Magnetic moments of Eu6Si5C2 (Pmmn)

The starting structure is that of Sr6Ge5N2 (Pmmn), with Sr replaced by Eu, N replaced by C, and Ge replaced by Si.

VASP relaxed the atoms and the lattice in PBE+U, with PBE PAW potentials (C, Si, Eu), a 520 eV cutoff, Gaussian smearing of 0.1 eV, U = 6 eV on Eu f and 7×2×3 k-points along the computed cell's own vectors. The spins are collinear and spin–orbit coupling is left out, so no moment has an orbital part. An atom's moment is the part within a sphere round it, so the atoms' moments needn't add up to the cell's.

Computing times, on virtual CPUs of a shared Intel Xeon server
Method | k-points | Work | Runs | Total CPU time
PBE+U (VASP) | 7×2×3 | 1 cell of 26 atoms, relaxed | 4 | 73 h
A total includes any relaxation, mostly from another method's geometry, and further runs for band edges, spin states, other properties or references, whose cells and meshes can differ.

The PBE+U formation energy is against the pure elements, each relaxed by the same method, and has no fitted corrections. In a test on known compounds, such values lay typically 0.05 eV per atom from measured enthalpies, and over 0.18 in one case of ten. It doesn't show whether the crystal is stable against other compounds.

The crystal is orthorhombic (Pmmn). Its 26-atom cell in extended XYZ format, in Å:
26
Lattice="3.942 0 0 0 17.9943 0 0 0 9.0033" pbc="T T T"
C 1.971 7.433 6.183
C 0 1.564 2.821
C 0 16.431 2.821
C 1.971 10.561 6.183
Si 1.971 8.997 5.271
Si 0 11.362 1.283
Si 1.971 12.407 2.245
Si 0 14.584 6.758
Si 0 0 3.733
Si 1.971 2.365 7.72
Si 0 6.632 1.283
Si 1.971 15.63 7.72
Si 1.971 5.587 2.245
Si 0 3.41 6.758
Eu 0 6.412 4.728
Eu 1.971 12.358 7.931
Eu 1.971 8.997 2.082
Eu 1.971 15.409 4.275
Eu 0 3.361 1.073
Eu 0 0 6.921
Eu 1.971 0 1.433
Eu 1.971 2.585 4.275
Eu 0 8.997 7.571
Eu 0 14.633 1.073
Eu 1.971 5.636 7.931
Eu 0 11.582 4.728

Spin moments in μB, in the same order of atoms:
PBE+U: −0.05 −0.05 −0.05 −0.05 0.01 −0.02 −0.02 −0.02 0.01 −0.02 −0.02 −0.02 −0.02 −0.02 6.70 6.72 6.76 6.70 6.72 6.76 6.73 6.70 6.73 6.72 6.72 6.70

Net spin moment of the 26-atom cell: PBE+U gives 85.69 μB
Formation energy: PBE+U gives −0.240 eV/atom
Volume: PBE+U gives 24.56 Å³ per atom

In PBE+U the state given has parallel spins, and no gap or one of under 0.1 eV. Its spins started with sizes of 7 μB on Eu. The crystal was relaxed from a start with parallel spins. No other order was tried, so the true one is left open. The relaxation kept the symmetry of the atoms and their starting spins. Any distortions of under 0.02 Å were then averaged out.